Relaxed structures: BiSe

The amount of Sb in BiSe was varied, by putting it in place of one Bi atom (site 2 of 3) in cells of 48 and 12 atoms. In each cell the atoms and the lattice relaxed.

Sb substituting for Bi (site 2 of 3) in BiSe (P-3m1), 4.17% Sb, relaxed in PBE+D3(BJ) (Quantum ESPRESSO):
{"group": "P3m1", "cell": {"a": 8.425, "c": 22.533}, "sites": [["Bi", "1a", 0, 0, 0.4603], ["Bi", "1b", "1/3", "2/3", 0.286], ["Bi", "1b", "1/3", "2/3", 0.5419], ["Bi", "1c", "2/3", "1/3", 0.1202], ["Bi", "1c", "2/3", "1/3", 0.8773], ["Bi", "3d", 0.0015, 0.5008, 0.4613], ["Bi", "3d", 0.1667, 0.3334, 0.1203], ["Bi", "3d", 0.1667, 0.3334, 0.8793], ["Bi", "3d", 0.3327, 0.1664, 0.54], ["Bi", "3d", 0.3334, 0.1667, 0.2862], ["Bi", "3d", 0.5006, 0.0011, 0.7142], ["Sb", "1a", 0, 0, 0.7131], ["Se", "1a", 0, 0, 0.2047], ["Se", "1a", 0, 0, 0.9467], ["Se", "1b", "1/3", "2/3", 0.0528], ["Se", "1b", "1/3", "2/3", 0.795], ["Se", "1c", "2/3", "1/3", 0.3559], ["Se", "1c", "2/3", "1/3", 0.6445], ["Se", "3d", 0.162, 0.3239, 0.6457], ["Se", "3d", 0.1669, 0.3337, 0.3556], ["Se", "3d", 0.332, 0.166, 0.7943], ["Se", "3d", 0.3332, 0.1666, 0.0528], ["Se", "3d", 0.5002, 0.0004, 0.2046], ["Se", "3d", 0.5002, 0.0005, 0.9462]]}
